Relaxed structures: TiCo6Al5

Films of TiCo6Al5 with (010) faces were cut to different thicknesses. Each has the bulk's composition, and bare surfaces. Indices refer to the conventional cell of the ordered crystal (Cmmm). On the cubic axes of the simpler crystal in which Al and Ti aren't told apart, (010) is of the type {110}. The in-plane lattice was held at the bulk's, and all atoms relaxed.

The (010) surface of TiCo6Al5 (Cmmm), 6.0 Å film, relaxed in r2SCAN:
12
Lattice="5.7059 0 0 0 4.0175 0 0 0 17.0344" pbc="T T F"
Al 0 0 6.445
Al 2.853 0 6.441
Co 1.437 2.009 6.582
Co 4.269 2.009 6.582
Co 1.44 0 8.517
Co 4.266 0 8.517
Ti 0 2.009 8.517
Al 2.853 2.009 8.517
Co 1.437 2.009 10.453
Co 4.269 2.009 10.453
Al 0 0 10.59
Al 2.853 0 10.593

The (010) surface of TiCo6Al5 (Cmmm), 6.0 Å film, relaxed in PBEsol:
12
Lattice="5.6998 0 0 0 4.0136 0 0 0 17.0344" pbc="T T F"
Al 0 0 6.443
Al 2.85 0 6.43
Co 1.435 2.007 6.588
Co 4.265 2.007 6.588
Co 1.438 0 8.517
Co 4.262 0 8.517
Ti 0 2.007 8.517
Al 2.85 2.007 8.517
Co 1.435 2.007 10.446
Co 4.265 2.007 10.446
Al 0 0 10.591
Al 2.85 0 10.604

The (010) surface of TiCo6Al5 (Cmmm), 12.0 Å film, relaxed in r2SCAN:
24
Lattice="5.7059 0 0 0 4.0175 0 0 0 23.0516" pbc="T T F"
Al 0 0 6.397
Al 2.853 0 6.396
Co 1.445 2.009 6.594
Co 4.261 2.009 6.594
Co 1.437 0 8.533
Co 4.269 0 8.533
Ti 0 2.009 8.453
Al 2.853 2.009 8.514
Al 0 0 10.521
Al 2.853 0 10.511
Co 1.434 2.009 10.538
Co 4.271 2.009 10.538
Co 1.434 0 12.513
Co 4.271 0 12.513
Al 0 2.009 12.53
Al 2.853 2.009 12.54
Al 2.853 0 14.537
Co 1.437 2.009 14.519
Co 4.269 2.009 14.519
Ti 0 0 14.599
Co 1.445 0 16.457
Co 4.261 0 16.457
Al 0 2.009 16.654
Al 2.853 2.009 16.656

The (010) surface of TiCo6Al5 (Cmmm), 12.0 Å film, relaxed in PBEsol:
24
Lattice="5.6998 0 0 0 4.0136 0 0 0 23.0516" pbc="T T F"
Al 0 0 6.409
Al 2.85 0 6.394
Co 1.443 2.007 6.605
Co 4.257 2.007 6.605
Co 1.436 0 8.533
Co 4.264 0 8.533
Ti 0 2.007 8.461
Al 2.85 2.007 8.527
Al 0 0 10.514
Al 2.85 0 10.511
Co 1.431 2.007 10.543
Co 4.269 2.007 10.543
Co 1.431 0 12.509
Co 4.269 0 12.509
Al 0 2.007 12.537
Al 2.85 2.007 12.54
Al 2.85 0 14.525
Co 1.436 2.007 14.519
Co 4.264 2.007 14.519
Ti 0 0 14.591
Co 1.443 0 16.446
Co 4.257 0 16.446
Al 0 2.007 16.643
Al 2.85 2.007 16.657

The (010) surface of TiCo6Al5 (Cmmm), 18.1 Å film, relaxed in r2SCAN:
36
Lattice="5.7059 0 0 0 4.0175 0 0 0 29.0689" pbc="T T F"
Al 0 0 6.388
Al 2.853 0 6.387
Co 1.446 2.009 6.59
Co 4.26 2.009 6.59
Ti 0 2.009 8.443
Co 1.436 0 8.53
Co 4.27 0 8.53
Al 2.853 2.009 8.507
Al 0 0 10.513
Al 2.853 0 10.503
Co 1.436 2.009 10.539
Co 4.27 2.009 10.539
Co 1.433 0 12.529
Co 4.273 0 12.529
Al 0 2.009 12.504
Al 2.853 2.009 12.528
Ti 0 0 14.534
Al 2.853 0 14.534
Co 1.434 2.009 14.534
Co 4.272 2.009 14.534
Co 1.433 0 16.54
Co 4.273 0 16.54
Al 2.853 2.009 16.541
Al 0 2.009 16.565
Co 1.436 2.009 18.53
Co 4.27 2.009 18.53
Al 0 0 18.556
Al 2.853 0 18.566
Co 1.436 0 20.539
Co 4.27 0 20.539
Ti 0 2.009 20.626
Al 2.853 2.009 20.562
Co 1.446 2.009 22.479
Co 4.26 2.009 22.479
Al 0 0 22.681
Al 2.853 0 22.682

The (010) surface of TiCo6Al5 (Cmmm), 18.1 Å film, relaxed in PBEsol:
36
Lattice="5.6998 0 0 0 4.0136 0 0 0 29.0689" pbc="T T F"
Al 0 0 6.403
Al 2.85 0 6.391
Co 1.443 2.007 6.604
Co 4.257 2.007 6.604
Co 1.434 0 8.536
Co 4.265 0 8.536
Ti 0 2.007 8.454
Al 2.85 2.007 8.522
Al 0 0 10.512
Al 2.85 0 10.508
Co 1.433 2.007 10.547
Co 4.267 2.007 10.547
Co 1.431 0 12.531
Co 4.269 0 12.531
Al 0 2.007 12.516
Al 2.85 2.007 12.533
Ti 0 0 14.534
Al 2.85 0 14.534
Co 1.433 2.007 14.534
Co 4.266 2.007 14.534
Co 1.431 0 16.538
Co 4.269 0 16.538
Al 2.85 2.007 16.536
Al 0 2.007 16.553
Co 1.433 2.007 18.522
Co 4.267 2.007 18.522
Al 0 0 18.557
Al 2.85 0 18.561
Co 1.434 0 20.533
Co 4.265 0 20.533
Al 2.85 2.007 20.547
Ti 0 2.007 20.615
Co 1.443 2.007 22.465
Co 4.257 2.007 22.465
Al 0 0 22.666
Al 2.85 0 22.678
